Relaxed structures: NaYS2

One point defect at a time was put into NaYS2: Y vacancy; S interstitial; Cu interstitial. The perfect cell has 28 atoms. Its lattice was held, and the atoms relaxed.

A neutral Y vacancy in NaYS2 (R-3m), 28-atom cell, spin-polarized, relaxed in r2SCAN (VASP):
{"group": "R-3", "cell": {"a": 10.512, "c": 19.819}, "sites": [["Na", "3b", 0, 0, 0.5], ["Na", "18f", 0.0495, 0.8173, 0.1631], ["S", "6c", 0, 0, 0.2571], ["S", "18f", 0.0482, 0.8093, 0.4104], ["S", "18f", 0.0506, 0.8047, 0.9234], ["Y", "18f", 0.0481, 0.8086, 0.6661]]}

A neutral Y vacancy in NaYS2 (R-3m), 28-atom cell, spin-polarized, relaxed in PBEsol (VASP):
{"group": "R-3", "cell": {"a": 10.411, "c": 19.76}, "sites": [["Na", "3a", 0, 0, 0], ["Na", "18f", 0.0498, 0.2322, 0.6631], ["S", "6c", 0, 0, 0.242], ["S", "18f", 0.048, 0.2386, 0.9099], ["S", "18f", 0.0512, 0.2484, 0.4231], ["Y", "18f", 0.049, 0.2408, 0.1661]]}

A neutral S interstitial in NaYS2 (R-3m), 28-atom cell, relaxed in r2SCAN (VASP):
29
Lattice="5.9597 -1.1469 -6.6065 -1.9866 5.7347 -6.6065 3.9731 4.5878 6.6065" pbc="T T T"
S 3.93 4.614 -8.384
Na 4.097 2.651 -6.72
Na 2.041 5.686 -6.535
Na 5.961 5.734 -6.535
S 6.498 9.413 -5.057
S 3.512 0.875 -5.035
S 5.966 3.441 -4.763
S 0.041 6.8 -4.805
S 1.92 3.415 -4.705
S 3.963 6.744 -4.705
S 7.977 6.725 -4.697
Y 5.824 1.027 -3.451
Y 7.915 4.437 -3.179
Y 3.933 4.469 -3.2
Y -0.034 4.558 -3.233
Y 1.958 7.918 -3.248
Y 5.957 7.731 -3.099
Y 1.828 1.156 -3.049
S 7.875 2.119 -1.806
S 4.051 9.068 -1.791
S 3.959 2.189 -1.689
S 1.967 5.658 -1.686
S -0.092 2.286 -1.626
S 5.93 5.534 -1.642
Na 2.331 10.089 -0.143
Na 5.965 3.261 0.089
Na 2.004 3.403 0.116
Na 3.986 6.725 0.158
S 3.96 4.498 1.929

A neutral S interstitial in NaYS2 (R-3m), 28-atom cell, relaxed in PBEsol (VASP):
29
Lattice="5.9026 -1.136 -6.5867 -1.9675 5.6798 -6.5867 3.935 4.5438 6.5867" pbc="T T T"
S 3.894 4.58 -8.37
Na 4.09 2.645 -6.7
Na 2.01 5.622 -6.503
Na 5.91 5.687 -6.509
S 3.464 0.887 -5.024
S 6.442 9.314 -5.024
S 0.038 6.735 -4.786
S 1.909 3.365 -4.682
S 5.911 3.413 -4.738
S 3.928 6.676 -4.673
S 7.891 6.673 -4.676
Y 5.757 1.014 -3.45
Y 3.896 4.42 -3.186
Y 7.841 4.394 -3.17
Y -0.036 4.513 -3.231
Y 1.935 7.841 -3.237
Y 5.902 7.65 -3.072
Y 1.813 1.136 -3.033
S 7.793 2.097 -1.809
S 4.01 8.972 -1.788
S 3.926 2.158 -1.69
S 1.945 5.601 -1.691
S -0.093 2.272 -1.637
S 5.88 5.466 -1.633
Na 2.291 10.018 -0.169
Na 5.905 3.219 0.093
Na 1.989 3.377 0.105
Na 3.949 6.66 0.136
S 3.925 4.455 1.932

A neutral Cu interstitial in NaYS2 (R-3m), 28-atom cell, relaxed in r2SCAN (VASP):
{"group": "R3", "cell": {"a": 10.512, "c": 19.819}, "sites": [["Cu", "3a", 0, 0, 0.7964], ["Na", "3a", 0, 0, 0.4277], ["Na", "9b", 0.0432, 0.8007, 0.0965], ["Na", "9b", 0.1202, 0.3928, 0.4257], ["S", "3a", 0, 0, 0.1827], ["S", "3a", 0, 0, 0.6798], ["S", "9b", 0.0437, 0.8175, 0.8503], ["S", "9b", 0.0441, 0.8091, 0.3366], ["S", "9b", 0.1381, 0.4267, 0.6743], ["S", "9b", 0.1494, 0.432, 0.1867], ["Y", "3a", 0, 0, 0.939], ["Y", "9b", 0.0507, 0.8107, 0.5973], ["Y", "9b", 0.1421, 0.4289, 0.9261]]}

A neutral Cu interstitial in NaYS2 (R-3m), 28-atom cell, relaxed in PBEsol (VASP):
{"group": "R3", "cell": {"a": 10.411, "c": 19.76}, "sites": [["Cu", "3a", 0, 0, 0.9175], ["Na", "3a", 0, 0, 0.2864], ["Na", "9b", 0.0572, 0.4518, 0.6216], ["Na", "9b", 0.1363, 0.7102, 0.285], ["S", "3a", 0, 0, 0.034], ["S", "3a", 0, 0, 0.5313], ["S", "9b", 0.0443, 0.2397, 0.7072], ["S", "9b", 0.0511, 0.2342, 0.1935], ["S", "9b", 0.1426, 0.7104, 0.045], ["S", "9b", 0.1509, 0.7101, 0.5305], ["Y", "3a", 0, 0, 0.7758], ["Y", "9b", 0.0466, 0.2379, 0.4551], ["Y", "9b", 0.1441, 0.7175, 0.7833]]}
